Relaxed structures: NiCoO2

Films of NiCoO2 with (11-20) faces were cut to different thicknesses. Each has the bulk's composition, and bare surfaces. Indices refer to the conventional cell of the ordered crystal (R-3m). The in-plane lattice was held at the bulk's, and all atoms relaxed.

The (11-20) surface of NiCoO2 (R-3m), 4.2 Å film, relaxed in PBEsol (VASP):
12
Lattice="5.7896 -0.0003 0 -1.3353 4.6276 0 0 0 15.7802" pbc="T T F"
O 3.47 1.726 6.534
O 0.984 2.901 6.534
Co 2.895 0 6.598
Ni -0.668 2.314 6.754
Ni 0 0 7.89
O 1.67 0.559 7.89
Co 2.227 2.314 7.89
O 2.784 4.068 7.89
Ni -0.668 2.314 9.026
Co 2.895 0 9.182
O 3.47 1.726 9.246
O 0.984 2.901 9.246

The (11-20) surface of NiCoO2 (R-3m), 5.6 Å film, relaxed in PBEsol (VASP):
16
Lattice="5.7896 -0.0003 0 -1.3353 4.6276 0 0 0 17.1704" pbc="T T F"
Co 2.895 0 6.57
O 3.478 1.732 6.553
O 0.976 2.895 6.553
Ni -0.668 2.314 6.844
Co 2.227 2.314 7.822
Ni 0 0 7.905
O 1.709 0.527 7.887
O 2.745 4.1 7.887
Co 2.895 0 9.349
O 3.413 1.786 9.283
Ni -0.668 2.314 9.265
O 1.041 2.841 9.283
Ni 0 0 10.327
O 1.644 0.581 10.617
Co 2.227 2.314 10.6
O 2.81 4.046 10.617

The (11-20) surface of NiCoO2 (R-3m), 7.0 Å film, relaxed in PBEsol (VASP):
20
Lattice="5.7896 -0.0003 0 -1.3353 4.6276 0 0 0 18.5605" pbc="T T F"
Co 2.895 0 6.566
O 3.48 1.733 6.557
O 0.974 2.894 6.557
Ni -0.668 2.314 6.86
Co 2.227 2.314 7.826
O 1.707 0.523 7.895
O 2.747 4.105 7.895
Ni 0 0 7.95
Co 2.895 0 9.28
O 3.382 1.81 9.28
Ni -0.668 2.314 9.28
O 1.073 2.818 9.28
Ni 0 0 10.61
O 1.707 0.523 10.665
Co 2.227 2.314 10.734
O 2.747 4.105 10.665
Ni -0.668 2.314 11.701
Co 2.895 0 11.995
O 3.48 1.733 12.004
O 0.974 2.894 12.004

The (11-20) surface of NiCoO2 (R-3m), 8.3 Å film, relaxed in PBEsol (VASP):
24
Lattice="5.7896 -0.0003 0 -1.3353 4.6276 0 0 0 19.9506" pbc="T T F"
Co 2.895 0 6.565
O 3.481 1.733 6.554
O 0.973 2.895 6.554
Ni -0.668 2.314 6.881
Co 2.227 2.314 7.817
O 1.706 0.523 7.898
O 2.748 4.104 7.898
Ni 0 0 7.966
Co 2.895 0 9.281
O 3.387 1.812 9.283
Ni -0.668 2.314 9.318
O 1.068 2.816 9.283
Ni 0 0 10.633
O 1.735 0.502 10.668
Co 2.227 2.314 10.669
O 2.719 4.125 10.668
Ni -0.668 2.314 11.984
Co 2.895 0 12.134
O 3.416 1.791 12.053
O 1.039 2.837 12.053
Ni 0 0 13.069
O 1.641 0.581 13.396
Co 2.227 2.314 13.386
O 2.814 4.046 13.396
